Crystal record: LiCrCO4 (Pnma)

The starting structure is Materials Project mp-765159.

VASP relaxed the atoms and the lattice in PBE+U, with PBE PAW potentials (Li_sv, C, O, Cr_pv), a 520 eV cutoff, Gaussian smearing of 0.05 eV, U = 3.7 eV on Cr d and 3×7×3 k-points along the computed cell's own vectors. r2SCAN was run once at that geometry, with no U, from the same starting spins. Its potential for Cr has the 3p shell in the core. The spins are collinear and spin–orbit coupling is left out, so no moment has an orbital part. An atom's moment is the part within a sphere round it, so the atoms' moments needn't add up to the cell's. In a test, such moments on V to Ni lay typically 0.2 to 0.4 μB from measured ordered moments. In a test, a search of spin orders like the one below ended with antiparallel spins for three in four known antiferromagnets, and with parallel ones for seven in eight ferromagnets.

Computing times, on virtual CPUs of a shared server
Method | k-points | Work | Runs | Total CPU time
PBE+U (VASP) | 3×7×3 | 1 cell of 28 atoms, relaxed | 5 | 80 min
r2SCAN (VASP) | 3×7×3 | 1 cell of 28 atoms, fixed geometry | 1 | 35 min
A total includes any relaxation, mostly from another method's geometry, and further runs for band edges, spin states, other properties or references, whose cells and meshes can differ.

The PBE+U formation energy is against the pure elements, each relaxed by the same method but with no U on Cr. It includes the fitted corrections of Wang et al. (2021) that the Materials Project uses: −0.687 eV for each O and −1.999 eV for each Cr. In a test on known compounds, such values lay typically 0.05 eV per atom from measured enthalpies, and over 0.18 in one case of ten. It doesn't show whether the crystal is stable against other compounds.

The crystal is orthorhombic, Pnma (No. 62), with a = 9.383 Å, b = 3.103 Å, c = 9.340 Å. These and the sites are of the conventional cell, and the computed one has 28 atoms.

Element | Site | Position | Spin moment in PBE+U (μB) | Spin moment in r2SCAN (μB)
Li | 4c | 0.0887, 1/4, 0.3059 | 0.00 | 0.00
C | 4c | 0.1677, 1/4, 0.6326 | 0.01 | 0.01
O | 4c | 0.2419, 1/4, 0.5083 | −0.01 | 0.00
O | 4c | 0.0003, 1/4, 0.1133 | −0.06 | −0.02
O | 4c | 0.2407, 1/4, 0.7517 | −0.02 | −0.01
O | 4c | 0.0346, 1/4, 0.6279 | 0.00 | 0.00
Cr | 4c | 0.1205, 1/4, 0.9404 | 2.99 | 2.93

Net spin moment of the 28-atom cell: PBE+U gives 12.00 μB, r2SCAN gives 12.00 μB
Formation energy: PBE+U gives −2.178 eV/atom
Volume: PBE+U gives 9.71 Å³ per atom

In PBE+U the state given has parallel spins, and a gap at the computed k-points. Its spins started with sizes of 4 μB on Cr. The crystal was first relaxed from a start with parallel spins, and two other patterns of signs were then tried at that geometry. The first state is the one given. The nearest other had antiparallel spins that cancel, and lay within 1 meV per atom of Cr of it, above or below. So small a difference leaves the true order open. The relaxation kept the symmetry of the atoms and their starting spins. Any distortions of under 0.02 Å were then averaged out.